Relaxed structures: SrRuO3

A uniaxial stress strained SrRuO3 along [100]. Positive strain is tensile. Indices refer to the conventional cell of the ordered crystal (I4/mcm). The atoms and the rest of the lattice relaxed, so that the only stress is the imposed one.

SrRuO3 (I4/mcm), -0.75% uniaxial strain along [100], spin-polarized, relaxed in PBEsol (Quantum ESPRESSO):
{"group": "Ibam", "cell": {"a": 5.442, "b": 5.499, "c": 7.927}, "sites": [["O", "4a", 0, 0, 0.25], ["O", "8j", 0.2014, 0.2977, 0], ["Ru", "4c", 0, 0, 0], ["Sr", "4b", 0, 0.5, 0.25]]}

SrRuO3 (I4/mcm), +0.75% uniaxial strain along [100], spin-polarized, relaxed in PBEsol (Quantum ESPRESSO):
{"group": "Ibam", "cell": {"a": 5.467, "b": 5.524, "c": 7.897}, "sites": [["O", "4a", 0, 0, 0.25], ["O", "8j", 0.2028, 0.2963, 0.5], ["Ru", "4c", 0, 0, 0], ["Sr", "4b", 0, 0.5, 0.25]]}

SrRuO3 (I4/mcm), +1.5% uniaxial strain along [100], spin-polarized, relaxed in PBEsol (Quantum ESPRESSO):
{"group": "Ibam", "cell": {"a": 5.451, "b": 5.565, "c": 7.882}, "sites": [["O", "4a", 0, 0, 0.25], ["O", "8j", 0.203, 0.2953, 0], ["Ru", "4c", 0, 0, 0], ["Sr", "4b", 0, 0.5, 0.25]]}

SrRuO3 (I4/mcm), +1.5% uniaxial strain along [100], other dimensions held, spin-polarized, relaxed in PBEsol (Quantum ESPRESSO):
{"group": "Ibam", "cell": {"a": 5.483, "b": 5.565, "c": 7.912}, "sites": [["O", "4a", 0, 0, 0.25], ["O", "8j", 0.2036, 0.2952, 0], ["Ru", "4c", 0, 0, 0], ["Sr", "4b", 0, 0.5, 0.25]]}
